Relaxed structures: Ba2ZrSnO6

One point defect at a time was put into Ba2ZrSnO6: Zr-on-Sn antisite; Li interstitial. The perfect cell has 40 atoms. Its lattice was held, and the atoms relaxed.

Ba2ZrSnO6 (Fm-3m), relaxed in N12 (VASP):
{"group": "Fm-3m", "cell": {"a": 8.278}, "sites": [["Ba", "8c", 0.25, 0.25, 0.25], ["O", "24e", 0, 0, 0.2493], ["Sn", "4a", 0, 0, 0], ["Zr", "4b", 0, 0, 0.5]]}

A neutral Zr-on-Sn antisite in Ba2ZrSnO6 (Fm-3m), 40-atom cell, relaxed in r2SCAN (our DFT code):
{"group": "Pm-3m", "cell": {"a": 8.331}, "sites": [["Ba", "8g", 0.2507, 0.2507, 0.2507], ["O", "6e", 0, 0, 0.2504], ["O", "6f", 0.2488, 0.5, 0.5], ["O", "12h", 0, 0.2517, 0.5], ["Sn", "3c", 0, 0.5, 0.5], ["Zr", "1a", 0, 0, 0], ["Zr", "1b", 0.5, 0.5, 0.5], ["Zr", "3d", 0, 0, 0.5]]}

A neutral Zr-on-Sn antisite in Ba2ZrSnO6 (Fm-3m), 40-atom cell, relaxed in PBEsol (our DFT code):
{"group": "Pm-3m", "cell": {"a": 8.296}, "sites": [["Ba", "8g", 0.2504, 0.2504, 0.2504], ["O", "6e", 0, 0, 0.2503], ["O", "6f", 0.2494, 0.5, 0.5], ["O", "12h", 0, 0.2509, 0.5], ["Sn", "3c", 0, 0.5, 0.5], ["Zr", "1a", 0, 0, 0], ["Zr", "1b", 0.5, 0.5, 0.5], ["Zr", "3d", 0, 0, 0.5]]}

A neutral Zr-on-Sn antisite in Ba2ZrSnO6 (Fm-3m), 40-atom cell, relaxed in N12 (VASP):
{"group": "Pm-3m", "cell": {"a": 8.278}, "sites": [["Ba", "8g", 0.2505, 0.2505, 0.2505], ["O", "6e", 0, 0, 0.2502], ["O", "6f", 0.2495, 0.5, 0.5], ["O", "12h", 0, 0.2508, 0.5], ["Sn", "3c", 0, 0.5, 0.5], ["Zr", "1a", 0, 0, 0], ["Zr", "1b", 0.5, 0.5, 0.5], ["Zr", "3d", 0, 0, 0.5]]}

A neutral Li interstitial in Ba2ZrSnO6 (Fm-3m), 40-atom cell, relaxed in r2SCAN (our DFT code):
{"group": "Cmmm", "cell": {"a": 11.782, "b": 11.782, "c": 8.331}, "sites": [["Ba", "4k", 0, 0, 0.2124], ["Ba", "4l", 0, 0.5, 0.2528], ["Ba", "8m", 0.25, 0.25, 0.2504], ["Li", "2d", 0, 0, 0.5], ["O", "8n", 0, 0.2502, 0.2476], ["O", "8o", 0.2499, 0.5, 0.2473], ["O", "8p", 0.1236, 0.3746, 0], ["O", "8p", 0.1239, 0.1251, 0], ["O", "8q", 0.1168, 0.1175, 0.5], ["O", "8q", 0.1269, 0.3709, 0.5], ["Sn", "4h", 0.25, 0.5, 0.5], ["Sn", "4i", 0, 0.2522, 0], ["Zr", "4g", 0.2453, 0.5, 0], ["Zr", "4j", 0, 0.2495, 0.5]]}

A neutral Li interstitial in Ba2ZrSnO6 (Fm-3m), 40-atom cell, relaxed in N12 (VASP):
{"group": "Cmmm", "cell": {"a": 11.707, "b": 11.707, "c": 8.278}, "sites": [["Ba", "4k", 0, 0, 0.2111], ["Ba", "4l", 0, 0.5, 0.2539], ["Ba", "8m", 0.25, 0.25, 0.2508], ["Li", "2d", 0, 0, 0.5], ["O", "8n", 0, 0.2511, 0.2486], ["O", "8o", 0.2498, 0, 0.2465], ["O", "8p", 0.1239, 0.1248, 0], ["O", "8p", 0.1248, 0.3752, 0], ["O", "8q", 0.1165, 0.1183, 0.5], ["O", "8q", 0.1265, 0.3705, 0.5], ["Sn", "4h", 0.2499, 0, 0.5], ["Sn", "4i", 0, 0.2533, 0], ["Zr", "4g", 0.2459, 0.5, 0], ["Zr", "4j", 0, 0.2497, 0.5]]}
